Relaxed structures: Si5C3

In Si5C3, one Si atom in 20 (site 4 of 5) was replaced by As or Bi. All runs used one cell of 32 atoms, in which the atoms and the lattice relaxed.

Si5C3 (Pm), relaxed in r2SCAN (VASP):
{"group": "Pm", "cell": {"a": 5.736, "b": 3.159, "c": 5.898, "beta": 108.49}, "sites": [["C", "1a", 0.64, 0, 0.9144], ["C", "1a", 0.7351, 0, 0.2134], ["C", "1b", 0.2497, 0.5, 0.2485], ["Si", "1a", 0.1105, 0, 0.3403], ["Si", "1a", 0.2989, 0, 0.7531], ["Si", "1b", 0.1319, 0.5, 0.9192], ["Si", "1b", 0.6088, 0.5, 0.3395], ["Si", "1b", 0.7252, 0.5, 0.7717]]}

Si5C3 (Pm), relaxed in LDA (CP2K):
{"group": "Pm", "cell": {"a": 5.682, "b": 3.11, "c": 5.849, "beta": 108.45}, "sites": [["C", "1a", 0.6419, 0, 0.9196], ["C", "1a", 0.7344, 0, 0.2114], ["C", "1b", 0.2496, 0.5, 0.248], ["Si", "1a", 0.1087, 0, 0.3397], ["Si", "1a", 0.3019, 0, 0.7514], ["Si", "1b", 0.1314, 0.5, 0.9191], ["Si", "1b", 0.6081, 0.5, 0.3393], ["Si", "1b", 0.724, 0.5, 0.7714]]}

As substituting for Si (site 4 of 5) in Si5C3 (Pm), 1 in 20, relaxed in r2SCAN (VASP):
32
Lattice="3.8282 0 5.6029 -5.7019 6.4225 -0.028 -5.7019 -6.4225 -0.028" pbc="T T T"
C -7.617 -3.21 1.155
C -7.606 0.002 1.161
C -1.915 -0.001 1.183
C -7.606 3.21 1.161
C -4.751 -4.817 1.38
C -4.75 -1.614 1.377
C -4.744 1.606 1.368
C -4.75 4.825 1.377
Si -5.709 -3.215 1.877
Si -8.567 -1.603 1.855
Si -2.865 -1.608 1.883
Si -5.706 -0.009 1.882
Si -0.008 0.004 1.905
Si -8.567 1.606 1.861
Si -2.854 1.606 1.877
Si -5.706 3.22 1.882
Si -5.431 -3.12 4.186
Si 0.271 -0.091 4.214
Si -5.416 0.02 4.187
Si -5.416 3.191 4.187
Si -3.015 -4.817 4.299
Si -3.006 -1.609 4.294
Si -3.073 1.606 4.281
Si -3.006 4.82 4.294
As -0.941 1.606 5.021
Si -0.957 -4.817 5.128
C -3.78 -3.215 5.076
Si -0.957 -1.652 5.132
C -3.736 0.005 5.09
C 1.922 0.004 5.104
C -3.736 3.207 5.09
Si -0.957 4.863 5.132

As substituting for Si (site 4 of 5) in Si5C3 (Pm), 1 in 20, relaxed in PBEsol (VASP):
32
Lattice="3.8465 0 5.6579 -5.7163 6.2357 -0.037 -5.7163 -6.2357 -0.037" pbc="T T T"
C -7.638 -3.114 1.136
C -7.619 0.003 1.154
C -1.922 -0.003 1.174
C -7.619 3.115 1.154
C -4.742 1.559 1.346
C -4.748 -4.677 1.406
C -4.746 -1.574 1.37
C -4.746 4.692 1.37
Si -5.751 -3.116 1.896
Si -8.59 -1.557 1.864
Si -2.874 -1.56 1.901
Si -5.732 -0.005 1.855
Si -0.034 -0.002 1.933
Si -8.583 1.559 1.878
Si -2.865 1.559 1.89
Si -5.732 3.123 1.855
Si -5.301 0.114 4.146
Si -5.301 3.004 4.146
Si -5.413 -2.935 4.195
Si 0.304 -0.183 4.232
Si -3.081 -4.677 4.329
Si -3.033 -1.563 4.316
Si -3.06 1.559 4.298
Si -3.033 4.681 4.316
As -0.919 1.559 5.054
Si -1.023 -4.677 5.223
C -3.813 -3.11 5.166
Si -0.984 -1.742 5.19
C -3.72 0.012 5.199
C 1.904 -0.008 5.203
C -3.72 3.106 5.199
Si -0.984 4.86 5.19

As substituting for Si (site 4 of 5) in Si5C3 (Pm), 1 in 20, relaxed in LDA (CP2K):
32
Lattice="3.7966 0 5.5879 -5.6591 6.2271 -0.0251 -5.6591 -6.2271 -0.0251" pbc="T T T"
C -7.561 -3.111 1.14
C -7.546 0.003 1.152
C -1.902 -0.002 1.165
C -7.546 3.111 1.152
C -4.708 -4.67 1.386
C -4.707 -1.568 1.367
C -4.7 1.557 1.356
C -4.707 4.682 1.367
Si -5.687 -3.115 1.881
Si -8.504 -1.555 1.857
Si -2.845 -1.559 1.882
Si -5.674 -0.005 1.862
Si -0.027 0.001 1.906
Si -8.501 1.557 1.868
Si -2.835 1.557 1.875
Si -5.674 3.119 1.862
Si -5.305 0.062 4.138
Si -5.305 3.051 4.138
Si -5.364 -2.971 4.16
Si 0.295 -0.142 4.186
Si -3.032 -4.67 4.287
Si -3.006 -1.56 4.276
Si -3.051 1.557 4.26
Si -3.006 4.674 4.276
As -0.931 1.557 5.011
Si -0.994 -4.67 5.146
C -3.771 -3.111 5.109
Si -0.978 -1.668 5.133
C -3.706 0.009 5.131
C 1.888 -0.003 5.134
C -3.706 3.104 5.131
Si -0.978 4.782 5.133

Bi substituting for Si (site 4 of 5) in Si5C3 (Pm), 1 in 20, relaxed in r2SCAN (VASP):
32
Lattice="3.8841 0 5.6942 -5.7857 6.3125 -0.0283 -5.7857 -6.3125 -0.0283" pbc="T T T"
C -7.719 -3.159 1.182
C -7.738 0.001 1.201
C -1.934 0.002 1.21
C -7.738 3.156 1.201
C -4.81 -4.734 1.388
C -4.802 -1.554 1.377
C -4.802 4.71 1.377
C -4.831 1.578 1.483
Si -5.783 -3.14 1.885
Si -8.69 -1.591 1.894
Si -2.904 -1.565 1.922
Si -5.807 -0.003 1.928
Si 0.003 -0.016 1.913
Si -8.706 1.578 1.908
Si -2.94 1.578 1.914
Si -5.807 3.16 1.928
Si -5.258 -2.811 4.132
Si 0.527 -0.345 4.16
Si -5.516 -0.06 4.256
Si -3.365 1.578 4.309
Si -5.516 3.216 4.256
Si -3.047 -4.734 4.397
Si -3.071 -1.534 4.367
Si -3.071 4.69 4.367
Bi -0.952 1.578 4.929
Si -0.972 -4.734 5.219
C -3.765 -3.147 5.227
Si -1.027 -1.523 5.244
C -3.876 -0.012 5.231
C -3.876 3.168 5.231
Si -1.027 4.679 5.244
C 2.021 -0.009 5.255

Bi substituting for Si (site 4 of 5) in Si5C3 (Pm), 1 in 20, relaxed in PBEsol (VASP):
32
Lattice="3.8945 0 5.706 -5.7836 6.2574 -0.0403 -5.7836 -6.2574 -0.0403" pbc="T T T"
C -7.717 -3.129 1.149
C -7.735 0.001 1.177
C -1.934 0.001 1.189
C -7.735 3.128 1.177
C -4.808 -4.693 1.381
C -4.792 -1.543 1.379
C -4.792 4.672 1.379
C -4.827 1.564 1.463
Si -5.797 -3.115 1.868
Si -8.687 -1.577 1.882
Si -2.903 -1.551 1.923
Si -5.814 -0.003 1.909
Si -0.013 -0.014 1.908
Si -8.708 1.564 1.894
Si -2.94 1.564 1.898
Si -5.814 3.131 1.909
Si -5.219 -2.776 4.107
Si 0.564 -0.353 4.147
Si -5.472 -0.055 4.232
Si -5.472 3.184 4.232
Si -3.385 1.564 4.292
Si -3.053 -4.693 4.387
Si -3.053 -1.51 4.367
Si -3.053 4.639 4.367
Bi -0.953 1.564 4.918
Si -0.972 -4.693 5.223
C -3.75 -3.113 5.246
Si -1.011 -1.51 5.257
C -3.86 -0.012 5.266
C 2.034 -0.016 5.287
C -3.86 3.141 5.266
Si -1.011 4.639 5.257

Bi substituting for Si (site 4 of 5) in Si5C3 (Pm), 1 in 20, relaxed in LDA (CP2K):
32
Lattice="3.85 0 5.644 -5.7308 6.2292 -0.0309 -5.7308 -6.2292 -0.0309" pbc="T T T"
C -7.648 -3.115 1.148
C -7.666 0.001 1.171
C -1.917 0 1.179
C -7.666 3.114 1.171
C -4.767 -4.672 1.377
C -4.755 -1.535 1.368
C -4.755 4.649 1.368
C -4.785 1.557 1.472
Si -5.739 -3.099 1.862
Si -8.61 -1.57 1.871
Si -2.879 -1.545 1.902
Si -5.76 -0.003 1.906
Si -0.008 -0.016 1.893
Si -8.626 1.557 1.884
Si -2.911 1.557 1.888
Si -5.76 3.118 1.906
Si -5.202 -2.785 4.088
Si 0.529 -0.329 4.119
Si -5.445 -0.045 4.209
Si -5.445 3.16 4.209
Si -3.025 -4.672 4.348
Si -3.029 -1.508 4.326
Si -3.332 1.557 4.261
Si -3.029 4.623 4.326
Bi -0.947 1.557 4.893
Si -0.971 -4.672 5.177
C -3.728 -3.1 5.191
Si -1.005 -1.513 5.2
C -3.833 -0.011 5.203
C 2.003 -0.015 5.222
C -3.833 3.125 5.203
Si -1.005 4.628 5.2
